Crystal record: Au4Ag2Cd3 (C2/m)

This crystal was modelled from Au4Cu2Zn3 (C2/m) by replacing Zn by Li, then replacing Cu by Ag, then replacing Li by Cd.

How was it computed?
We optimised the atoms and lattice with plane-wave r2SCAN, keeping the symmetry. For comparison we relaxed it with PBEsol and the machine-learned potential PET-OMAD-S.

Computing times, on virtual CPUs of a shared AMD EPYC server
Method | k-points | One run
r2SCAN | 9×9×6 | 92 s on 2 CPUs
PBEsol | 9×9×6 | 1.8 min on 1 CPU
r2SCAN+D4+SOC | 9×9×6 | 74 s on 8 CPUs
HSE06 | 9×9×6 | 57 s on 16 CPUs
HISS | 9×9×6 | 70 s on 16 CPUs
PET-OMAD-S | n/a | under 1 s on 1 CPU
One run is the wall time to compute the 9-atom cell from scratch, at fixed geometry with those k-points, plus any analysis of its bands, orbitals and charges, which differs between methods.

The density of states is a broadened average over interpolated bands, and can be 20% or more from the value at the Fermi level itself.

Where are the atoms?
data_Au4Ag2Cd3
_symmetry_space_group_name_H-M 'C2/m'
_symmetry_Int_Tables_number 12
_cell_length_a 12.755
_cell_length_b 4.025
_cell_length_c 6.738
_cell_angle_alpha 90
_cell_angle_beta 108.19
_cell_angle_gamma 90
loop_
_atom_site_label
_atom_site_fract_x
_atom_site_fract_y
_atom_site_fract_z
Ag1 0.6676 0 0.0018
Cd1 0 0 0
Cd2 0.1181 0 0.6636
Au1 0.2195 0 0.3291
Au2 0.5493 0 0.3276

What does the calculation predict?
Method | Formation energy (eV/atom) | Volume per atom (Å³) | Bulk modulus (GPa) | Density of states within 0.4 eV of E_F (states/eV per atom)
r2SCAN | −0.156 | 18.26 | n/a | 0.26
PBEsol | −0.142 | 17.65 | n/a | 0.27
PET-OMAD-S | −0.136 | 17.64 | 112 | n/a

It has no band gap in r2SCAN. It has none in HSE06 or HISS either.

What is known of its stability?
At 0 K, PET-OMAD-S finds no imaginary vibration in a supercell of 72 atoms.